Relaxed structures: CaLa2Te3

The outermost plane of La on both faces of a (10-10) film of CaLa2Te3 was replaced by Y, Ce or Lu. The film has 18 atoms in its cell. They relaxed, at the in-plane lattice that an earlier step gave it.

A (10-10) film of CaLa2Te3, about 12 Å thick ({211} on the underlying cubic axes), relaxed in PBEsol:
18
Lattice="4.4868 0 0 0 11.0577 0 0 0 23.3618" pbc="T T F"
Te 0 1.692 6.596
La 0 7.328 6.814
Te 2.243 5.362 7.543
Ca 2.243 0.22 7.902
La 0 3.657 9.009
Te 0 9.326 9.124
La 2.243 7.269 10.214
Te 2.243 1.857 10.534
Ca 0 0 11.681
Te 0 5.529 11.681
Te 2.243 9.2 12.828
La 2.243 3.789 13.148
Te 0 1.732 14.238
La 0 7.4 14.353
Ca 2.243 10.838 15.46
Te 2.243 5.696 15.819
La 0 3.729 16.547
Te 0 9.365 16.766

A (10-10) film of CaLa2Te3, about 12 Å thick ({211} on the underlying cubic axes), relaxed in r2SCAN:
18
Lattice="4.4868 0 0 0 11.0577 0 0 0 23.3618" pbc="T T F"
Te 0 1.75 6.424
La 0 7.581 6.549
Te 2.243 5.574 7.477
Ca 2.243 0.188 7.694
La 0 3.695 8.868
Te 0 9.34 9.083
La 2.243 7.303 10.298
Te 2.243 1.831 10.407
Ca 0 0 11.681
Te 0 5.529 11.681
Te 2.243 9.227 12.954
La 2.243 3.754 13.064
Te 0 1.717 14.279
La 0 7.363 14.494
Ca 2.243 10.87 15.668
Te 2.243 5.483 15.885
La 0 3.477 16.812
Te 0 9.308 16.937

A (10-10) film of CaLa2Te3, about 12 Å thick ({211} on the underlying cubic axes), with Y for the outermost La, relaxed in PBEsol:
18
Lattice="4.4868 0 0 0 11.0577 0 0 0 23.1707" pbc="T T F"
Te 0 1.758 6.498
Y 0 7.165 7.058
Te 2.243 5.321 7.381
Ca 2.243 0.275 7.771
La 0 3.678 8.928
Te 0 9.35 8.978
La 2.243 7.253 10.114
Te 2.243 1.862 10.448
Ca 0 0 11.585
Te 0 5.529 11.585
Te 2.243 9.196 12.723
La 2.243 3.804 13.056
Te 0 1.708 14.193
La 0 7.38 14.243
Ca 2.243 10.783 15.4
Te 2.243 5.736 15.79
Y 0 3.893 16.113
Te 0 9.3 16.672

A (10-10) film of CaLa2Te3, about 12 Å thick ({211} on the underlying cubic axes), with Y for the outermost La, relaxed in r2SCAN:
18
Lattice="4.4868 0 0 0 11.0577 0 0 0 23.1707" pbc="T T F"
Te 0 1.749 6.353
Y 0 7.281 6.899
Te 2.243 5.396 7.178
Ca 2.243 0.263 7.68
La 0 3.725 8.771
Te 0 9.397 8.958
La 2.243 7.269 10.004
Te 2.243 1.907 10.399
Ca 0 0 11.585
Te 0 5.529 11.585
Te 2.243 9.151 12.771
La 2.243 3.789 13.167
Te 0 1.661 14.213
La 0 7.333 14.4
Ca 2.243 10.795 15.491
Te 2.243 5.662 15.992
Y 0 3.777 16.272
Te 0 9.308 16.817

A (10-10) film of CaLa2Te3, about 12 Å thick ({211} on the underlying cubic axes), with Ce for the outermost La, spin-polarized, relaxed in PBEsol:
18
Lattice="4.4868 0 0 0 11.0577 0 0 0 23.1707" pbc="T T F"
Te 0 1.738 6.491
Ce 0 7.37 6.726
Te 2.243 5.439 7.476
Ca 2.243 0.191 7.721
La 0 3.661 8.918
Te 0 9.316 9.034
La 2.243 7.277 10.202
Te 2.243 1.823 10.39
Ca 0 0 11.585
Te 0 5.529 11.585
Te 2.243 9.235 12.781
La 2.243 3.781 12.969
Te 0 1.741 14.137
La 0 7.396 14.253
Ca 2.243 10.867 15.45
Te 2.243 5.619 15.694
Ce 0 3.687 16.445
Te 0 9.32 16.68

A (10-10) film of CaLa2Te3, about 12 Å thick ({211} on the underlying cubic axes), with Lu for the outermost La, relaxed in PBEsol:
18
Lattice="4.4868 0 0 0 11.0577 0 0 0 23.1707" pbc="T T F"
Te 0 1.812 6.498
Lu 0 7.08 7.224
Te 2.243 5.306 7.259
Ca 2.243 0.331 7.76
La 0 3.719 8.936
Te 0 9.367 8.931
La 2.243 7.22 10.093
Te 2.243 1.888 10.462
Ca 0 0 11.585
Te 0 5.529 11.585
Te 2.243 9.17 12.709
La 2.243 3.838 13.078
Te 0 1.691 14.24
La 0 7.338 14.235
Ca 2.243 10.726 15.411
Lu 0 3.978 15.946
Te 2.243 5.752 15.911
Te 0 9.245 16.673

A (10-10) film of CaLa2Te3, about 12 Å thick ({211} on the underlying cubic axes), with Lu for the outermost La, relaxed in r2SCAN:
18
Lattice="4.4868 0 0 0 11.0577 0 0 0 23.1707" pbc="T T F"
Te 0 1.842 6.358
Te 2.243 5.388 7.031
Lu 0 7.159 7.096
Ca 2.243 0.365 7.668
La 0 3.785 8.807
Te 0 9.416 8.879
La 2.243 7.218 9.99
Te 2.243 1.93 10.422
Ca 0 0 11.585
Te 0 5.529 11.585
Te 2.243 9.128 12.748
La 2.243 3.84 13.181
Te 0 1.642 14.292
La 0 7.273 14.364
Ca 2.243 10.693 15.502
Lu 0 3.899 16.075
Te 2.243 5.67 16.14
Te 0 9.216 16.813
